Relaxed structures: ScRuNiZn

In ScRuNiZn, every Sc atom was replaced by Ti, Zr or Hf. Each began in the structure of ScRuNiZn, and the atoms and the lattice relaxed within its symmetry.

ScRuNiZn (Pmmm), relaxed in PBEsol (our DFT code):
{"group": "Pmmm", "cell": {"a": 3.268, "b": 4.088, "c": 4.115}, "sites": [["Ni", "1d", 0.5, 0, 0.5], ["Ru", "1f", 0.5, 0.5, 0], ["Sc", "1a", 0, 0, 0], ["Zn", "1g", 0, 0.5, 0.5]]}

ScRuNiZn (Pmmm), relaxed in optPBE-vdW (VASP):
{"group": "Pmmm", "cell": {"a": 3.33, "b": 4.166, "c": 4.187}, "sites": [["Ni", "1d", 0.5, 0, 0.5], ["Ru", "1f", 0.5, 0.5, 0], ["Sc", "1a", 0, 0, 0], ["Zn", "1g", 0, 0.5, 0.5]]}

ScRuNiZn (Pmmm), relaxed in LDA (GPAW):
{"group": "Pmmm", "cell": {"a": 3.236, "b": 4.036, "c": 4.062}, "sites": [["Ni", "1d", 0.5, 0, 0.5], ["Ru", "1f", 0.5, 0.5, 0], ["Sc", "1a", 0, 0, 0], ["Zn", "1g", 0, 0.5, 0.5]]}

ScRuNiZn (Pmmm), relaxed in rSCAN (VASP):
{"group": "Pmmm", "cell": {"a": 3.287, "b": 4.126, "c": 4.141}, "sites": [["Ni", "1d", 0.5, 0, 0.5], ["Ru", "1f", 0.5, 0.5, 0], ["Sc", "1a", 0, 0, 0], ["Zn", "1g", 0, 0.5, 0.5]]}

TiRuNiZn (Pmmm), relaxed in PBEsol (our DFT code):
{"group": "Pmmm", "cell": {"a": 3.223, "b": 3.874, "c": 4.104}, "sites": [["Ni", "1d", 0.5, 0, 0.5], ["Ru", "1f", 0.5, 0.5, 0], ["Ti", "1a", 0, 0, 0], ["Zn", "1g", 0, 0.5, 0.5]]}

TiRuNiZn (Pmmm), relaxed in optPBE-vdW (VASP):
{"group": "Pmmm", "cell": {"a": 3.266, "b": 3.945, "c": 4.18}, "sites": [["Ni", "1d", 0.5, 0, 0.5], ["Ru", "1f", 0.5, 0.5, 0], ["Ti", "1a", 0, 0, 0], ["Zn", "1g", 0, 0.5, 0.5]]}

TiRuNiZn (Pmmm), relaxed in LDA (GPAW):
{"group": "Pmmm", "cell": {"a": 3.215, "b": 3.811, "c": 4.052}, "sites": [["Ni", "1d", 0.5, 0, 0.5], ["Ru", "1f", 0.5, 0.5, 0], ["Ti", "1a", 0, 0, 0], ["Zn", "1g", 0, 0.5, 0.5]]}

TiRuNiZn (Pmmm), relaxed in rSCAN (VASP):
{"group": "Pmmm", "cell": {"a": 3.205, "b": 3.919, "c": 4.146}, "sites": [["Ni", "1d", 0.5, 0, 0.5], ["Ru", "1f", 0.5, 0.5, 0], ["Ti", "1a", 0, 0, 0], ["Zn", "1g", 0, 0.5, 0.5]]}

ZrRuNiZn (Pmmm), relaxed in PBEsol (our DFT code):
{"group": "Pmmm", "cell": {"a": 3.422, "b": 4.019, "c": 4.133}, "sites": [["Ni", "1d", 0.5, 0, 0.5], ["Ru", "1f", 0.5, 0.5, 0], ["Zn", "1g", 0, 0.5, 0.5], ["Zr", "1a", 0, 0, 0]]}

ZrRuNiZn (Pmmm), relaxed in optPBE-vdW (VASP):
{"group": "Pmmm", "cell": {"a": 3.471, "b": 4.095, "c": 4.213}, "sites": [["Ni", "1d", 0.5, 0, 0.5], ["Ru", "1f", 0.5, 0.5, 0], ["Zn", "1g", 0, 0.5, 0.5], ["Zr", "1a", 0, 0, 0]]}

ZrRuNiZn (Pmmm), relaxed in LDA (GPAW):
{"group": "Pmmm", "cell": {"a": 3.395, "b": 3.968, "c": 4.085}, "sites": [["Ni", "1d", 0.5, 0, 0.5], ["Ru", "1f", 0.5, 0.5, 0], ["Zn", "1g", 0, 0.5, 0.5], ["Zr", "1a", 0, 0, 0]]}

ZrRuNiZn (Pmmm), relaxed in rSCAN (VASP):
{"group": "Pmmm", "cell": {"a": 3.421, "b": 4.06, "c": 4.167}, "sites": [["Ni", "1d", 0.5, 0, 0.5], ["Ru", "1f", 0.5, 0.5, 0], ["Zn", "1g", 0, 0.5, 0.5], ["Zr", "1a", 0, 0, 0]]}

HfRuNiZn (Pmmm), relaxed in optPBE-vdW (VASP):
{"group": "Pmmm", "cell": {"a": 3.434, "b": 4.099, "c": 4.189}, "sites": [["Hf", "1a", 0, 0, 0], ["Ni", "1d", 0.5, 0, 0.5], ["Ru", "1f", 0.5, 0.5, 0], ["Zn", "1g", 0, 0.5, 0.5]]}

HfRuNiZn (Pmmm), relaxed in LDA (GPAW):
{"group": "Pmmm", "cell": {"a": 3.368, "b": 3.983, "c": 4.061}, "sites": [["Hf", "1a", 0, 0, 0], ["Ni", "1d", 0.5, 0, 0.5], ["Ru", "1f", 0.5, 0.5, 0], ["Zn", "1g", 0, 0.5, 0.5]]}

HfRuNiZn (Pmmm), relaxed in rSCAN (VASP):
{"group": "Pmmm", "cell": {"a": 3.374, "b": 4.067, "c": 4.144}, "sites": [["Hf", "1a", 0, 0, 0], ["Ni", "1d", 0.5, 0, 0.5], ["Ru", "1f", 0.5, 0.5, 0], ["Zn", "1g", 0, 0.5, 0.5]]}

TiRuNiZn (Pmmm), held on the lattice of ScRuNiZn, spin-polarized, relaxed in r2SCAN (our DFT code):
{"group": "Pmmm", "cell": {"a": 3.281, "b": 4.119, "c": 4.144}, "sites": [["Ni", "1d", 0.5, 0, 0.5], ["Ru", "1f", 0.5, 0.5, 0], ["Ti", "1a", 0, 0, 0], ["Zn", "1g", 0, 0.5, 0.5]]}

TiRuNiZn (Pmmm), held on the lattice of ScRuNiZn, spin-polarized, relaxed in PBEsol (our DFT code):
{"group": "Pmmm", "cell": {"a": 3.268, "b": 4.088, "c": 4.115}, "sites": [["Ni", "1d", 0.5, 0, 0.5], ["Ru", "1f", 0.5, 0.5, 0], ["Ti", "1a", 0, 0, 0], ["Zn", "1g", 0, 0.5, 0.5]]}

TiRuNiZn (Pmmm), held on the lattice of ScRuNiZn, spin-polarized, relaxed in optPBE-vdW (VASP):
{"group": "Pmmm", "cell": {"a": 3.33, "b": 4.166, "c": 4.187}, "sites": [["Ni", "1d", 0.5, 0, 0.5], ["Ru", "1f", 0.5, 0.5, 0], ["Ti", "1a", 0, 0, 0], ["Zn", "1g", 0, 0.5, 0.5]]}

TiRuNiZn (Pmmm), held on the lattice of ScRuNiZn, spin-polarized, relaxed in LDA (GPAW):
{"group": "Pmmm", "cell": {"a": 3.236, "b": 4.036, "c": 4.062}, "sites": [["Ni", "1d", 0.5, 0, 0.5], ["Ru", "1f", 0.5, 0.5, 0], ["Ti", "1a", 0, 0, 0], ["Zn", "1g", 0, 0.5, 0.5]]}

TiRuNiZn (Pmmm), held on the lattice of ScRuNiZn, spin-polarized, relaxed in rSCAN (VASP):
{"group": "Pmmm", "cell": {"a": 3.286, "b": 4.126, "c": 4.141}, "sites": [["Ni", "1d", 0.5, 0, 0.5], ["Ru", "1f", 0.5, 0.5, 0], ["Ti", "1a", 0, 0, 0], ["Zn", "1g", 0, 0.5, 0.5]]}
